Relaxed structures: Mg2Zn2S3Se

In Mg2Zn2S3Se, one Zn atom in 8 (next to 4 S) was replaced by Li, Al or In. All runs used one cell of 32 atoms, in which the atoms and the lattice relaxed.

Li substituting for Zn (next to 4 S) in Mg2Zn2S3Se (R3m), 1 in 8, spin-polarized, relaxed in r2SCAN:
{"group": "R3m", "cell": {"a": 7.86, "c": 39.26}, "sites": [["Li", "3a", 0, 0, 0.2511], ["Mg", "3a", 0, 0, 0.5039], ["Mg", "3a", 0, 0, 0.752], ["Mg", "9b", 0.0024, 0.5012, 0.5036], ["Mg", "9b", 0.1667, 0.3335, 0.0859], ["S", "3a", 0, 0, 0.3115], ["S", "3a", 0, 0, 0.5663], ["S", "3a", 0, 0, 0.8133], ["S", "9b", 0.0005, 0.5002, 0.3106], ["S", "9b", 0.0071, 0.5035, 0.5652], ["S", "9b", 0.1667, 0.3335, 0.1477], ["Se", "3a", 0, 0, 0.058], ["Se", "9b", 0.0001, 0.5, 0.0581], ["Zn", "3a", 0, 0, 0.9948], ["Zn", "9b", 0.0047, 0.5024, 0.9949], ["Zn", "9b", 0.1699, 0.3398, 0.5837]]}

Li substituting for Zn (next to 4 S) in Mg2Zn2S3Se (R3m), 1 in 8, spin-polarized, relaxed in PBEsol:
{"group": "R3m", "cell": {"a": 7.809, "c": 39.224}, "sites": [["Li", "3a", 0, 0, 0.251], ["Mg", "3a", 0, 0, 0.5045], ["Mg", "3a", 0, 0, 0.7521], ["Mg", "9b", 0.0027, 0.5013, 0.5042], ["Mg", "9b", 0.1667, 0.3335, 0.0861], ["S", "3a", 0, 0, 0.3111], ["S", "3a", 0, 0, 0.5668], ["S", "3a", 0, 0, 0.8133], ["S", "9b", 0.0005, 0.5003, 0.3105], ["S", "9b", 0.006, 0.503, 0.5657], ["S", "9b", 0.1667, 0.3334, 0.1478], ["Se", "3a", 0, 0, 0.0573], ["Se", "9b", 0.0004, 0.5002, 0.0573], ["Zn", "3a", 0, 0, 0.9944], ["Zn", "9b", 0.0047, 0.5023, 0.9945], ["Zn", "9b", 0.1699, 0.3398, 0.5838]]}

Al substituting for Zn (next to 4 S) in Mg2Zn2S3Se (R3m), 1 in 8, relaxed in r2SCAN:
{"group": "R3m", "cell": {"a": 7.944, "c": 38.714}, "sites": [["Al", "3a", 0, 0, 0.7487], ["Mg", "3a", 0, 0, 0.2483], ["Mg", "3a", 0, 0, 0.4979], ["Mg", "9b", 0.0019, 0.5009, 0.4975], ["Mg", "9b", 0.1668, 0.3336, 0.5824], ["S", "3a", 0, 0, 0.1845], ["S", "3a", 0, 0, 0.4347], ["S", "3a", 0, 0, 0.6899], ["S", "9b", 0.0007, 0.5003, 0.6891], ["S", "9b", 0.0106, 0.5053, 0.4334], ["S", "9b", 0.1668, 0.3336, 0.5191], ["Se", "3a", 0, 0, 0.9414], ["Se", "9b", 0.0003, 0.5001, 0.9414], ["Zn", "3a", 0, 0, 0.0046], ["Zn", "9b", 0.0057, 0.5029, 0.0048], ["Zn", "9b", 0.1703, 0.3407, 0.0824]]}

Al substituting for Zn (next to 4 S) in Mg2Zn2S3Se (R3m), 1 in 8, relaxed in PBEsol:
{"group": "R3m", "cell": {"a": 7.906, "c": 38.724}, "sites": [["Al", "3a", 0, 0, 0.749], ["Mg", "3a", 0, 0, 0.2484], ["Mg", "3a", 0, 0, 0.4975], ["Mg", "9b", 0.0018, 0.5009, 0.4973], ["Mg", "9b", 0.1667, 0.3334, 0.5823], ["S", "3a", 0, 0, 0.1848], ["S", "3a", 0, 0, 0.4343], ["S", "3a", 0, 0, 0.69], ["S", "9b", 0.0001, 0.5, 0.1857], ["S", "9b", 0.0006, 0.5003, 0.689], ["S", "9b", 0.0065, 0.5032, 0.4333], ["Se", "3a", 0, 0, 0.9418], ["Se", "9b", 0.0002, 0.5001, 0.942], ["Zn", "3a", 0, 0, 0.0047], ["Zn", "9b", 0.005, 0.5025, 0.0049], ["Zn", "9b", 0.1696, 0.3391, 0.0819]]}

In substituting for Zn (next to 4 S) in Mg2Zn2S3Se (R3m), 1 in 8, spin-polarized, relaxed in r2SCAN:
{"group": "R3m", "cell": {"a": 8.005, "c": 38.86}, "sites": [["In", "3a", 0, 0, 0.7557], ["Mg", "3a", 0, 0, 0.2505], ["Mg", "3a", 0, 0, 0.4967], ["Mg", "9b", 0.0003, 0.5001, 0.2483], ["Mg", "9b", 0.1689, 0.3379, 0.8319], ["S", "3a", 0, 0, 0.188], ["S", "3a", 0, 0, 0.4332], ["S", "3a", 0, 0, 0.6886], ["S", "9b", 0.0009, 0.5004, 0.185], ["S", "9b", 0.1668, 0.3335, 0.0213], ["S", "9b", 0.1837, 0.3674, 0.7689], ["Se", "3a", 0, 0, 0.9402], ["Se", "9b", 0.1679, 0.3359, 0.2742], ["Zn", "3a", 0, 0, 0.0036], ["Zn", "9b", 0.1668, 0.3335, 0.3372], ["Zn", "9b", 0.1676, 0.3353, 0.0811]]}

In substituting for Zn (next to 4 S) in Mg2Zn2S3Se (R3m), 1 in 8, spin-polarized, relaxed in PBEsol:
{"group": "R3m", "cell": {"a": 7.959, "c": 38.838}, "sites": [["In", "3a", 0, 0, 0.2458], ["Mg", "3a", 0, 0, 0.5036], ["Mg", "3a", 0, 0, 0.7495], ["Mg", "9b", 0.0046, 0.5023, 0.5016], ["Mg", "9b", 0.1667, 0.3333, 0.0851], ["S", "3a", 0, 0, 0.3122], ["S", "3a", 0, 0, 0.5671], ["S", "3a", 0, 0, 0.812], ["S", "9b", 0.0002, 0.5001, 0.3119], ["S", "9b", 0.0327, 0.5163, 0.5646], ["S", "9b", 0.1671, 0.3342, 0.1483], ["Se", "3a", 0, 0, 0.059], ["Se", "9b", 0.0026, 0.5013, 0.0586], ["Zn", "3a", 0, 0, 0.996], ["Zn", "9b", 0.0025, 0.5013, 0.2523], ["Zn", "9b", 0.1671, 0.3342, 0.3292]]}
